Relaxed structures: NiAgSe3

Films of NiAgSe3 with (010) faces were cut to different thicknesses. Each has the bulk's composition, and bare surfaces. Indices refer to the conventional cell of the ordered crystal (C2/m). The in-plane lattice was held at the bulk's, and all atoms relaxed.

NiAgSe3 (C2/m), relaxed in PBEsol:
{"group": "C2/m", "cell": {"a": 6.601, "b": 11.548, "c": 5.791, "beta": 118.95}, "sites": [["Ag", "4i", 0.1222, 0, 0.2915], ["Ni", "4g", 0, 0.3328, 0], ["Se", "4i", 0.0077, 0.5, 0.7661], ["Se", "8j", 0.0892, 0.1949, 0.753]]}

The (010) surface of NiAgSe3 (C2/m), 5.8 Å film, relaxed in r2SCAN:
10
Lattice="6.4164 0.0233 0 -2.3804 5.3322 0 0 0 17.5035" pbc="T T F"
Se 2.174 0.675 6.371
Se 1.862 4.681 6.371
Ni 0 0 7.243
Ag 2.701 1.415 8.752
Se -0.26 1.746 8.752
Se 4.296 3.609 8.752
Ag 1.335 3.941 8.752
Ni 0 0 10.26
Se 2.174 0.675 11.133
Se 1.862 4.681 11.133

The (010) surface of NiAgSe3 (C2/m), 5.8 Å film, relaxed in PBEsol:
10
Lattice="6.332 -0.0035 0 -2.3712 5.2836 0 0 0 17.5035" pbc="T T F"
Se 2.123 0.668 6.379
Se 1.838 4.612 6.379
Ni 0 0 7.273
Ag 2.601 1.341 8.752
Se -0.237 1.764 8.752
Se 4.198 3.516 8.752
Ag 1.36 3.939 8.752
Ni 0 0 10.231
Se 2.123 0.668 11.124
Se 1.838 4.612 11.124

The (010) surface of NiAgSe3 (C2/m), 11.6 Å film, relaxed in r2SCAN:
20
Lattice="6.4164 0.0233 0 -2.3804 5.3322 0 0 0 23.2857" pbc="T T F"
Se 2.197 0.729 6.415
Se 1.839 4.627 6.415
Ni 0 0 7.032
Ag 3.108 1.767 8.645
Ag 0.928 3.588 8.645
Se -0.505 1.375 8.807
Se 4.541 3.981 8.807
Ni 0 0 10.675
Se 2.25 0.848 10.972
Se 1.786 4.507 10.972
Se -0.232 1.829 12.314
Se 4.268 3.526 12.314
Ni 2.018 2.678 12.61
Se 2.523 1.303 14.479
Se 1.513 4.053 14.479
Ag 5.326 0.934 14.641
Ag -1.29 4.422 14.641
Ni 2.018 2.678 16.254
Se -0.179 1.949 16.871
Se 4.215 3.407 16.871

The (010) surface of NiAgSe3 (C2/m), 11.6 Å film, relaxed in PBEsol:
20
Lattice="6.332 -0.0035 0 -2.3712 5.2836 0 0 0 23.2857" pbc="T T F"
Se 2.157 0.741 6.498
Se 1.804 4.539 6.498
Ni 0 0 7.078
Ag 3.074 1.759 8.686
Ag 0.887 3.521 8.686
Se -0.542 1.356 8.84
Se 4.502 3.924 8.84
Ni 0 0 10.696
Se 2.21 0.854 10.958
Se 1.751 4.426 10.958
Se -0.229 1.786 12.328
Se 4.19 3.494 12.328
Ni 1.98 2.64 12.589
Se 2.522 1.284 14.445
Se 1.439 3.996 14.445
Ag 5.239 0.878 14.6
Ag -1.278 4.402 14.6
Ni 1.98 2.64 16.207
Se -0.177 1.899 16.788
Se 4.137 3.381 16.788

The (010) surface of NiAgSe3 (C2/m), 17.3 Å film, relaxed in r2SCAN:
30
Lattice="6.4164 0.0233 0 -2.3804 5.3322 0 0 0 29.0679" pbc="T T F"
Se 2.198 0.728 6.407
Se 1.838 4.627 6.407
Ni 0 0 7.002
Ag 3.11 1.761 8.645
Ag 0.926 3.595 8.645
Se -0.498 1.372 8.78
Se 4.534 3.983 8.78
Ni 0 0 10.641
Se 2.258 0.848 10.98
Se 1.778 4.508 10.98
Se -0.222 1.818 12.265
Se 4.258 3.538 12.265
Ni 2.018 2.678 12.591
Ag 5.239 0.909 14.534
Se 2.533 1.395 14.534
Se 1.503 3.96 14.534
Ag -1.203 4.446 14.534
Ni 2.018 2.678 16.477
Se -0.222 1.818 16.803
Se 4.258 3.538 16.803
Se 2.258 0.848 18.088
Se 1.778 4.508 18.088
Ni 0 0 18.427
Se -0.498 1.372 20.288
Se 4.534 3.983 20.288
Ag 3.11 1.761 20.423
Ag 0.926 3.595 20.423
Ni 0 0 22.065
Se 2.198 0.728 22.66
Se 1.838 4.627 22.66

The (010) surface of NiAgSe3 (C2/m), 17.3 Å film, relaxed in PBEsol:
30
Lattice="6.332 -0.0035 0 -2.3712 5.2836 0 0 0 29.0679" pbc="T T F"
Se 2.156 0.74 6.53
Se 1.805 4.54 6.53
Ni 0 0 7.086
Ag 3.075 1.75 8.722
Ag 0.885 3.53 8.722
Se -0.533 1.357 8.848
Se 4.494 3.923 8.848
Ni 0 0 10.693
Se 2.218 0.851 11.003
Se 1.743 4.429 11.003
Se -0.222 1.782 12.311
Se 4.183 3.498 12.311
Ni 1.98 2.64 12.608
Ag 5.163 0.868 14.534
Se 2.52 1.356 14.534
Se 1.441 3.924 14.534
Ag -1.202 4.412 14.534
Ni 1.98 2.64 16.46
Se -0.222 1.782 16.757
Se 4.183 3.498 16.757
Se 2.218 0.851 18.065
Se 1.743 4.429 18.065
Ni 0 0 18.375
Se -0.533 1.357 20.219
Se 4.494 3.923 20.219
Ag 3.075 1.75 20.346
Ag 0.885 3.53 20.346
Ni 0 0 21.982
Se 2.156 0.74 22.538
Se 1.805 4.54 22.538
